Crystal record: C6H8B2Se4 (P-1)

This crystal was modelled from C6H8B2O4 (P-1) by replacing O by Se.

How was it computed?
VASP relaxed the cell in HSE06+D3, with PBE PAW potentials (H, B, C, Se), a 520 eV cutoff, Gaussian smearing of 0.02 eV, 25% exact exchange screened at 0.2 1/Å, and energies, forces and stresses corrected to twice the k-points along each axis by r2SCAN's change. A copy was also relaxed with r2SCAN+D3(BJ) (our DFT code).

Computing times, on virtual CPUs of a shared AMD EPYC server
Method | k-points | One run
HSE06+D3 (VASP) | 3×3×2 | not given
r2SCAN+D3(BJ) (our DFT code) | 4×4×3 | 49 s on 1 CPU
MN15-L (VASP) | 4×4×3 | not given
r2SCAN+rVV10 (VASP) | 4×4×3 | not given
DD-PBE0 (VASP) | 2×2×2 | not given
HSE06+BSE (VASP) | 4×4×3 | not given
One run is the wall time to compute the 20-atom cell from scratch, at fixed geometry with those k-points, plus any analysis of its bands, orbitals and charges, which differs between methods. One run of DD-PBE0 (VASP) leaves out the run for its permittivity. Semilocal runs correct the energies, forces and stresses of HSE06+D3 (VASP) for a coarse k-mesh, and a single run's time leaves them out. The time of a method with +BSE in its name includes its semilocal bands and screening, but not the run whose gap it borrows.

An atom moved by 0.9 Å as the cell relaxed, so its bonds may not be those that it was built with. The cell's proportions changed by 102% as it relaxed. The formation energy's elemental references include diamond-cubic C. HSE06+D3 (VASP): In tests on layered crystals, this functional mostly had a layer's own lattice within 1%, but put the layers 2 to 3% too far apart. The HSE06+D3 k-mesh is coarse, which can put its gap about 0.1 eV off.

What does the calculation predict?
Band gap (eV): HSE06+D3 gives 3.22, r2SCAN+D3(BJ) gives 2.40
Formation energy (eV/atom): r2SCAN+D3(BJ) gives −0.060
Volume per atom (Å³): HSE06+D3 gives 14.91, r2SCAN+D3(BJ) gives 13.96
Harmonic-mean electron mass (m_e): r2SCAN+D3(BJ) gives 2.101

The hybrid DD-PBE0 in the program VASP disagrees on the band gap, giving 4.23 eV. The machine-learned potential MACE-MPA-0+D3(BJ) has no result, as it relaxes the crystal to another structure. Excitons were added by the Bethe-Salpeter equation (HSE06+BSE, in VASP), on r2SCAN bands moved rigidly to the gap of HSE06+D3. In tests, such excitons' binding energies lay 10 to 90% above those of published calculations. The ions are held still. In a polar crystal their screening weakens the real binding, at times severalfold if it is well under 1 eV. HSE06's gap is often 1 to 3 eV too narrow in a wide-gap crystal, and about 1 eV in a thin film, which puts the excitons too low by as much, and an index up to 15% too high. In HSE06+BSE, the lowest direct exciton's binding energy is 0.83 eV and the lowest bright exciton's energy is 2.42 eV. The binding energy counts from the smallest direct gap, and that exciton is dark or weak.

What is known of its stability?
At 0 K, rVV10 in our DFT code finds no imaginary vibration at the zone centre.

Where are the atoms?
data_C6H8B2Se4
_symmetry_space_group_name_H-M 'P-1'
_symmetry_Int_Tables_number 2
_cell_length_a 4.396
_cell_length_b 6.474
_cell_length_c 10.896
_cell_angle_alpha 105.43
_cell_angle_beta 92.96
_cell_angle_gamma 91.9
loop_
_atom_site_label
_atom_site_fract_x
_atom_site_fract_y
_atom_site_fract_z
H1 0.5508 0.1165 0.3708
H2 0.1013 0.5109 0.6429
H3 0.1999 0.4436 0.2034
H4 0.3499 0.2123 0.0047
B1 0.1918 0.2164 0.7572
C1 0.0877 0.364 0.8832
C2 0.1076 0.4688 0.1147
C3 0.1925 0.3364 0.0012
Se1 0.6556 0.0605 0.2409
Se2 0.184 0.2868 0.5955